Relaxed structures: AlTaO4

The crystal structure of AlTaO4 was changed from C2/m to Pbcn, I41md or Cmmm. The composition was held, and the atoms and the lattice relaxed within each structure's symmetry.

AlTaO4 (C2/m), relaxed in PBE (VASP):
{"group": "C2/m", "cell": {"a": 12.266, "b": 3.812, "c": 6.514, "beta": 107.69}, "sites": [["Al", "4i", 0.2006, 0, 0.8202], ["O", "4i", 0.0573, 0, 0.8641], ["O", "4i", 0.1409, 0, 0.5256], ["O", "4i", 0.1418, 0.5, 0.2038], ["O", "4i", 0.238, 0.5, 0.8581], ["Ta", "4i", 0.1056, 0, 0.233]]}

AlTaO4 (I41md), relaxed in PBE (VASP):
{"group": "I4_1md", "cell": {"a": 6.534, "c": 5.96}, "sites": [["Al", "4a", 0, 0, 0.2523], ["O", "8b", 0, 0.3002, 0.2526], ["O", "8b", 0, 0.3061, 0.7401], ["Ta", "4a", 0, 0, 0.7623]]}
